Relaxed structures: C4H6As10

Hydrostatic pressure was applied to C4H6As10. The atoms and the lattice relaxed at each pressure.

C4H6As10 (P21/c), at 0.5 GPa, relaxed in r2SCAN+D3(BJ):
{"group": "P2_1/c", "cell": {"a": 3.976, "b": 15.402, "c": 10.898, "beta": 92.68}, "sites": [["As", "4e", 0.022, 0.1952, 0.9429], ["As", "4e", 0.052, 0.0967, 0.4009], ["As", "4e", 0.2463, 0.0088, 0.0762], ["As", "4e", 0.2973, 0.7302, 0.3058], ["As", "4e", 0.4866, 0.6237, 0.786], ["C", "4e", 0.1209, 0.7098, 0.1462], ["C", "4e", 0.2376, 0.6077, 0.6411], ["H", "4e", 0.1372, 0.5921, 0.9786], ["H", "4e", 0.2176, 0.5451, 0.1707], ["H", "4e", 0.4007, 0.171, 0.1803]]}

C4H6As10 (P21/c), at 0.5 GPa, relaxed in rVV10:
{"group": "P2_1/c", "cell": {"a": 4.047, "b": 15.564, "c": 11.053, "beta": 93.25}, "sites": [["As", "4e", 0.0217, 0.1952, 0.9388], ["As", "4e", 0.0452, 0.096, 0.4005], ["As", "4e", 0.2468, 0.0099, 0.0778], ["As", "4e", 0.3094, 0.7277, 0.3101], ["As", "4e", 0.4901, 0.6221, 0.7904], ["C", "4e", 0.1296, 0.7095, 0.1483], ["C", "4e", 0.2393, 0.6065, 0.6452], ["H", "4e", 0.1451, 0.5915, 0.979], ["H", "4e", 0.2271, 0.5438, 0.1708], ["H", "4e", 0.3705, 0.1742, 0.1866]]}

C4H6As10 (P21/c), at 1 GPa, relaxed in r2SCAN+D3(BJ):
{"group": "P2_1/c", "cell": {"a": 3.965, "b": 15.262, "c": 10.639, "beta": 91.79}, "sites": [["As", "4e", 0.0388, 0.1949, 0.9372], ["As", "4e", 0.0534, 0.095, 0.3999], ["As", "4e", 0.2414, 0.0094, 0.078], ["As", "4e", 0.2881, 0.7283, 0.3133], ["As", "4e", 0.4783, 0.624, 0.7929], ["C", "4e", 0.1119, 0.7085, 0.1507], ["C", "4e", 0.2265, 0.6071, 0.6463], ["H", "4e", 0.1396, 0.5933, 0.9746], ["H", "4e", 0.219, 0.5428, 0.1708], ["H", "4e", 0.4108, 0.168, 0.1747]]}

C4H6As10 (P21/c), at 1 GPa, relaxed in rVV10:
{"group": "P2_1/c", "cell": {"a": 4.025, "b": 15.449, "c": 10.88, "beta": 92.62}, "sites": [["As", "4e", 0.0323, 0.1948, 0.935], ["As", "4e", 0.0483, 0.0946, 0.3986], ["As", "4e", 0.2447, 0.0104, 0.0789], ["As", "4e", 0.3036, 0.7267, 0.3149], ["As", "4e", 0.4868, 0.6219, 0.7946], ["C", "4e", 0.1237, 0.7086, 0.1513], ["C", "4e", 0.2327, 0.6059, 0.6486], ["H", "4e", 0.1461, 0.5913, 0.9783], ["H", "4e", 0.225, 0.5417, 0.1726], ["H", "4e", 0.3771, 0.172, 0.1822]]}

C4H6As10 (P21/c), at 2 GPa, relaxed in r2SCAN+D3(BJ):
{"group": "P2_1/c", "cell": {"a": 3.94, "b": 15.068, "c": 10.296, "beta": 90.88}, "sites": [["As", "4e", 0.0512, 0.0925, 0.3985], ["As", "4e", 0.0605, 0.1946, 0.9298], ["As", "4e", 0.2358, 0.01, 0.0806], ["As", "4e", 0.2782, 0.7255, 0.3237], ["As", "4e", 0.4711, 0.6245, 0.8026], ["C", "4e", 0.1003, 0.7068, 0.1568], ["C", "4e", 0.2119, 0.6064, 0.6536], ["H", "4e", 0.1491, 0.595, 0.9686], ["H", "4e", 0.2266, 0.5402, 0.1719], ["H", "4e", 0.4227, 0.163, 0.1677]]}

C4H6As10 (P21/c), at 2 GPa, relaxed in rVV10:
{"group": "P2_1/c", "cell": {"a": 3.99, "b": 15.277, "c": 10.614, "beta": 91.92}, "sites": [["As", "4e", 0.0517, 0.1946, 0.9287], ["As", "4e", 0.053, 0.0929, 0.3965], ["As", "4e", 0.2397, 0.0112, 0.0809], ["As", "4e", 0.2921, 0.7252, 0.3233], ["As", "4e", 0.4831, 0.6224, 0.802], ["C", "4e", 0.1136, 0.7074, 0.1566], ["C", "4e", 0.2217, 0.6054, 0.6544], ["H", "4e", 0.146, 0.5918, 0.9754], ["H", "4e", 0.2244, 0.5396, 0.1745], ["H", "4e", 0.3924, 0.1675, 0.1741]]}
